Relaxed structures: SiC

Biaxial strain was applied to SiC in the (0001) plane. Positive strain is tensile. The atoms and the rest of the lattice relaxed, so that the only stress is the imposed one.

SiC (P63mc), relaxed in WC (GPAW):
{"group": "P6_3mc", "cell": {"a": 3.085, "c": 15.137}, "sites": [["C", "2a", 0, 0, 0.3744], ["C", "2b", "1/3", "2/3", 0.0415], ["C", "2b", "1/3", "2/3", 0.708], ["Si", "2a", 0, 0, 0.4997], ["Si", "2b", "1/3", "2/3", 0.1665], ["Si", "2b", "1/3", "2/3", 0.833]]}

SiC (P63mc), +0.8% biaxial strain in the (0001) plane, relaxed in r2SCAN (VASP):
{"group": "P6_3mc", "cell": {"a": 3.102, "c": 15.083}, "sites": [["C", "2a", 0, 0, 0.3742], ["C", "2b", "1/3", "2/3", 0.0414], ["C", "2b", "1/3", "2/3", 0.7079], ["Si", "2a", 0, 0, 0.4999], ["Si", "2b", "1/3", "2/3", 0.1666], ["Si", "2b", "1/3", "2/3", 0.8331]]}

SiC (P63mc), +0.8% biaxial strain in the (0001) plane, relaxed in WC (GPAW):
{"group": "P6_3mc", "cell": {"a": 3.109, "c": 15.111}, "sites": [["C", "2a", 0, 0, 0.3742], ["C", "2b", "1/3", "2/3", 0.0414], ["C", "2b", "1/3", "2/3", 0.7078], ["Si", "2a", 0, 0, 0.4999], ["Si", "2b", "1/3", "2/3", 0.1667], ["Si", "2b", "1/3", "2/3", 0.8331]]}

SiC (P63mc), +1.6% biaxial strain in the (0001) plane, relaxed in r2SCAN (VASP):
{"group": "P6_3mc", "cell": {"a": 3.127, "c": 15.063}, "sites": [["C", "2a", 0, 0, 0.3741], ["C", "2b", "1/3", "2/3", 0.0413], ["C", "2b", "1/3", "2/3", 0.7077], ["Si", "2a", 0, 0, 0.5], ["Si", "2b", "1/3", "2/3", 0.1668], ["Si", "2b", "1/3", "2/3", 0.8332]]}

SiC (P63mc), +1.6% biaxial strain in the (0001) plane, relaxed in WC (GPAW):
{"group": "P6_3mc", "cell": {"a": 3.134, "c": 15.086}, "sites": [["C", "2a", 0, 0, 0.374], ["C", "2b", "1/3", "2/3", 0.0412], ["C", "2b", "1/3", "2/3", 0.7077], ["Si", "2a", 0, 0, 0], ["Si", "2b", "1/3", "2/3", 0.1668], ["Si", "2b", "1/3", "2/3", 0.8333]]}

SiC (P63mc), +2.4% biaxial strain in the (0001) plane, relaxed in r2SCAN (VASP):
{"group": "P6_3mc", "cell": {"a": 3.152, "c": 15.044}, "sites": [["C", "2a", 0, 0, 0.3739], ["C", "2b", "1/3", "2/3", 0.0412], ["C", "2b", "1/3", "2/3", 0.7076], ["Si", "2a", 0, 0, 0.0001], ["Si", "2b", "1/3", "2/3", 0.1669], ["Si", "2b", "1/3", "2/3", 0.8334]]}

SiC (P63mc), +2.4% biaxial strain in the (0001) plane, relaxed in PBEsol (VASP):
{"group": "P6_3mc", "cell": {"a": 3.154, "c": 15.043}, "sites": [["C", "2a", 0, 0, 0.3739], ["C", "2b", "1/3", "2/3", 0.0411], ["C", "2b", "1/3", "2/3", 0.7076], ["Si", "2a", 0, 0, 0.0001], ["Si", "2b", "1/3", "2/3", 0.167], ["Si", "2b", "1/3", "2/3", 0.8335]]}

SiC (P63mc), +2.4% biaxial strain in the (0001) plane, relaxed in WC (GPAW):
{"group": "P6_3mc", "cell": {"a": 3.159, "c": 15.062}, "sites": [["C", "2a", 0, 0, 0.3739], ["C", "2b", "1/3", "2/3", 0.0411], ["C", "2b", "1/3", "2/3", 0.7076], ["Si", "2a", 0, 0, 0.0001], ["Si", "2b", "1/3", "2/3", 0.167], ["Si", "2b", "1/3", "2/3", 0.8334]]}

SiC (P63mc), +2.4% biaxial strain in the (0001) plane, other dimensions held, relaxed in r2SCAN (VASP):
{"group": "P6_3mc", "cell": {"a": 3.152, "c": 15.103}, "sites": [["C", "2a", 0, 0, 0.374], ["C", "2b", "1/3", "2/3", 0.0413], ["C", "2b", "1/3", "2/3", 0.7077], ["Si", "2a", 0, 0, 0], ["Si", "2b", "1/3", "2/3", 0.1668], ["Si", "2b", "1/3", "2/3", 0.8333]]}

SiC (P63mc), +2.4% biaxial strain in the (0001) plane, other dimensions held, relaxed in PBEsol (VASP):
{"group": "P6_3mc", "cell": {"a": 3.154, "c": 15.115}, "sites": [["C", "2a", 0, 0, 0.374], ["C", "2b", "1/3", "2/3", 0.0412], ["C", "2b", "1/3", "2/3", 0.7076], ["Si", "2a", 0, 0, 0.0001], ["Si", "2b", "1/3", "2/3", 0.1669], ["Si", "2b", "1/3", "2/3", 0.8334]]}

SiC (P63mc), +2.4% biaxial strain in the (0001) plane, other dimensions held, relaxed in WC (GPAW):
{"group": "P6_3mc", "cell": {"a": 3.159, "c": 15.137}, "sites": [["C", "2a", 0, 0, 0.374], ["C", "2b", "1/3", "2/3", 0.0412], ["C", "2b", "1/3", "2/3", 0.7077], ["Si", "2a", 0, 0, 0.0001], ["Si", "2b", "1/3", "2/3", 0.1669], ["Si", "2b", "1/3", "2/3", 0.8333]]}
